Computed properties of TlGa4AlP6 (P3m1)

This crystal was derived from InGa4AlP6 (P3m1; itself made from GaP by substitution) by replacing In by Tl.

Method
The geometry is from r2SCAN (500 eV cutoff) under symmetry constraints. Values from the hybrid HSE06 and PBEsol follow a separate relaxation.

Computing times, on virtual CPUs of a shared AMD EPYC server
Method | k-points | One run
r2SCAN | 8×8×2 | 54 s on 1 CPU
PBEsol | 8×8×2 | 35 s on 1 CPU
r2SCAN+SOC | 8×8×2 | 63 s on 2 CPUs
HISS | 4×4×1 | 71 s on 1 CPU
HSE06 | 4×4×1 | 64 s on 1 CPU
One run is the wall time to compute the 12-atom cell from scratch, at fixed geometry with those k-points, plus any analysis of its bands, orbitals and charges, which differs between methods. Semilocal runs correct the energies, forces and stresses of HISS and HSE06 for a coarse k-mesh, and a single run's time leaves them out.

Spin-orbit coupling is left out of the properties listed below, though the crystal holds Tl. The formation energy's elemental references include orthorhombic P. The HSE06 k-mesh is coarse, which can put its gap about 0.05 eV off.

Properties
Band gap (eV): r2SCAN gives 1.05, HSE06 gives 1.52, PBEsol gives 0.73
Formation energy (eV/atom): r2SCAN gives −0.419, HSE06 gives −0.414, PBEsol gives −0.306
Volume per atom (Å³): r2SCAN gives 21.39, HSE06 gives 21.46, PBEsol gives 21.21
Bulk modulus (GPa): HSE06 gives 82, PBEsol gives 79
Harmonic-mean electron mass (m_e): r2SCAN gives 0.276, HSE06 gives 0.287
Harmonic-mean hole mass (m_e): r2SCAN gives 0.30, HSE06 gives 0.30, PBEsol gives 0.25

In r2SCAN the valence edge is mainly P p. The tight-binding model GFN1-xTB disagrees on the volume per atom, giving 23.66 Å³.

Stability
At 0 K, r2SCAN finds no imaginary vibration at the zone centre.

Structure
The crystal is trigonal (P3m1). Its primitive cell in extended XYZ format, in Å:
12
Lattice="3.9181 0 0 -1.9591 3.3932 0 0 0 19.3036" pbc="T T T"
Al 1.959 1.131 15.909
P 0 0 2.635
P 0 2.262 5.758
P 1.959 1.131 8.884
P 0 0 12.01
P 0 2.262 15.147
P 1.959 1.131 18.256
Ga 0 2.262 3.394
Ga 1.959 1.131 6.524
Ga 0 0 9.65
Ga 0 2.262 12.778
Tl 0 0 0.053